Relaxed structures: GaSb

Biaxial strain was applied to GaSb in the (0001) plane. Positive strain is tensile. The atoms and the rest of the lattice relaxed, so that the only stress is the imposed one.

GaSb (P63mc), -1% biaxial strain in the (0001) plane, relaxed in PBEsol (VASP):
{"group": "P6_3mc", "cell": {"a": 4.264, "c": 7.125}, "sites": [["Ga", "2b", "1/3", "2/3", 0.4985], ["Sb", "2b", "1/3", "2/3", 0.1266]]}

GaSb (P63mc), -1% biaxial strain in the (0001) plane, relaxed in r2SCAN (GPAW):
{"group": "P6_3mc", "cell": {"a": 4.271, "c": 7.141}, "sites": [["Ga", "2b", "1/3", "2/3", 0.4985], ["Sb", "2b", "1/3", "2/3", 0.1266]]}

GaSb (P63mc), -1% biaxial strain in the (0001) plane, relaxed in vdW-DF-C09 (SIESTA):
{"group": "P6_3mc", "cell": {"a": 4.304, "c": 7.202}, "sites": [["Ga", "2b", "1/3", "2/3", 0.4983], ["Sb", "2b", "1/3", "2/3", 0.1268]]}

GaSb (P63mc), -0.5% biaxial strain in the (0001) plane, relaxed in PBEsol (VASP):
{"group": "P6_3mc", "cell": {"a": 4.286, "c": 7.111}, "sites": [["Ga", "2b", "1/3", "2/3", 0.4991], ["Sb", "2b", "1/3", "2/3", 0.126]]}

GaSb (P63mc), -0.5% biaxial strain in the (0001) plane, relaxed in r2SCAN (GPAW):
{"group": "P6_3mc", "cell": {"a": 4.292, "c": 7.128}, "sites": [["Ga", "2b", "1/3", "2/3", 0.499], ["Sb", "2b", "1/3", "2/3", 0.1261]]}

GaSb (P63mc), -0.5% biaxial strain in the (0001) plane, relaxed in vdW-DF-C09 (SIESTA):
{"group": "P6_3mc", "cell": {"a": 4.325, "c": 7.187}, "sites": [["Ga", "2b", "1/3", "2/3", 0.4988], ["Sb", "2b", "1/3", "2/3", 0.1263]]}

GaSb (P63mc), +0.5% biaxial strain in the (0001) plane, relaxed in PBEsol (VASP):
{"group": "P6_3mc", "cell": {"a": 4.329, "c": 7.088}, "sites": [["Ga", "2b", "1/3", "2/3", 0.5], ["Sb", "2b", "1/3", "2/3", 0.1251]]}

GaSb (P63mc), +0.5% biaxial strain in the (0001) plane, relaxed in r2SCAN (GPAW):
{"group": "P6_3mc", "cell": {"a": 4.336, "c": 7.103}, "sites": [["Ga", "2b", "1/3", "2/3", 0.4999], ["Sb", "2b", "1/3", "2/3", 0.1252]]}

GaSb (P63mc), +0.5% biaxial strain in the (0001) plane, relaxed in vdW-DF-C09 (SIESTA):
{"group": "P6_3mc", "cell": {"a": 4.369, "c": 7.157}, "sites": [["Ga", "2b", "1/3", "2/3", 0.4999], ["Sb", "2b", "1/3", "2/3", 0.1252]]}

GaSb (P63mc), +1% biaxial strain in the (0001) plane, relaxed in PBEsol (VASP):
{"group": "P6_3mc", "cell": {"a": 4.351, "c": 7.071}, "sites": [["Ga", "2b", "1/3", "2/3", 0.5005], ["Sb", "2b", "1/3", "2/3", 0.1246]]}

GaSb (P63mc), +1% biaxial strain in the (0001) plane, relaxed in r2SCAN (GPAW):
{"group": "P6_3mc", "cell": {"a": 4.357, "c": 7.091}, "sites": [["Ga", "2b", "1/3", "2/3", 0.5004], ["Sb", "2b", "1/3", "2/3", 0.1247]]}

GaSb (P63mc), +1% biaxial strain in the (0001) plane, relaxed in vdW-DF-C09 (SIESTA):
{"group": "P6_3mc", "cell": {"a": 4.391, "c": 7.143}, "sites": [["Ga", "2b", "1/3", "2/3", 0.5004], ["Sb", "2b", "1/3", "2/3", 0.1247]]}

GaSb (P63mc), +1% biaxial strain in the (0001) plane, other dimensions held, relaxed in PBEsol (VASP):
{"group": "P6_3mc", "cell": {"a": 4.351, "c": 7.098}, "sites": [["Ga", "2b", "1/3", "2/3", 0.5002], ["Sb", "2b", "1/3", "2/3", 0.1249]]}

GaSb (P63mc), +1% biaxial strain in the (0001) plane, other dimensions held, relaxed in r2SCAN (GPAW):
{"group": "P6_3mc", "cell": {"a": 4.357, "c": 7.115}, "sites": [["Ga", "2b", "1/3", "2/3", 0.5001], ["Sb", "2b", "1/3", "2/3", 0.125]]}

GaSb (P63mc), +1% biaxial strain in the (0001) plane, other dimensions held, relaxed in vdW-DF-C09 (SIESTA):
{"group": "P6_3mc", "cell": {"a": 4.391, "c": 7.171}, "sites": [["Ga", "2b", "1/3", "2/3", 0.5001], ["Sb", "2b", "1/3", "2/3", 0.125]]}
